Relaxed structures: Al4Co

In Al4Co, a fraction x of the Co atoms was replaced by Ni. Every composition used one cell of 15 atoms with 3 of these sites, and the atoms and the lattice relaxed.

Al4Co (C2/m), relaxed in PBEsol (VASP):
{"group": "C2/m", "cell": {"a": 4.359, "b": 11.127, "c": 3.019, "beta": 90.05}, "sites": [["Al", "4g", 0, 0.3848, 0], ["Al", "4h", 0, 0.1702, 0.5], ["Co", "2a", 0, 0, 0]]}

Al4Co (C2/m), relaxed in r2SCAN (VASP):
{"group": "C2/m", "cell": {"a": 4.353, "b": 11.146, "c": 2.994, "beta": 90.03}, "sites": [["Al", "4g", 0, 0.3846, 0], ["Al", "4h", 0, 0.1708, 0.5], ["Co", "2a", 0, 0, 0]]}

Al12Co2Ni (C2/m), relaxed in r2SCAN (VASP):
{"group": "C2/m", "cell": {"a": 7.472, "b": 11.091, "c": 5.311, "beta": 90.84}, "sites": [["Al", "4g", 0, 0.3841, 0], ["Al", "4h", 0, 0.3296, 0.5], ["Al", "8j", 0.1669, 0.1714, 0.166], ["Al", "8j", 0.1675, 0.1173, 0.6633], ["Co", "4i", 0.1677, 0.5, 0.6655], ["Ni", "2a", 0, 0, 0]]}

Al12CoNi2 (C2/m), relaxed in r2SCAN (VASP):
{"group": "C2/m", "cell": {"a": 7.708, "b": 10.905, "c": 5.35, "beta": 92.38}, "sites": [["Al", "4g", 0, 0.3418, 0], ["Al", "4h", 0, 0.3811, 0.5], ["Al", "8j", 0.1605, 0.1727, 0.3379], ["Al", "8j", 0.1638, 0.1197, 0.8357], ["Co", "2c", 0, 0, 0.5], ["Ni", "4i", 0.1832, 0.5, 0.8162]]}

Al4Ni (C2/m), relaxed in PBEsol (VASP):
{"group": "C2/m", "cell": {"a": 4.053, "b": 9.312, "c": 4.054, "beta": 90.16}, "sites": [["Al", "4g", 0, 0.3565, 0], ["Al", "4h", 0, 0.1457, 0.5], ["Ni", "2a", 0, 0, 0]]}

Al4Ni (C2/m), relaxed in r2SCAN (VASP):
{"group": "C2/m", "cell": {"a": 4.051, "b": 9.228, "c": 4.058, "beta": 90.07}, "sites": [["Al", "4g", 0, 0.3553, 0], ["Al", "4h", 0, 0.1463, 0.5], ["Ni", "2a", 0, 0, 0]]}
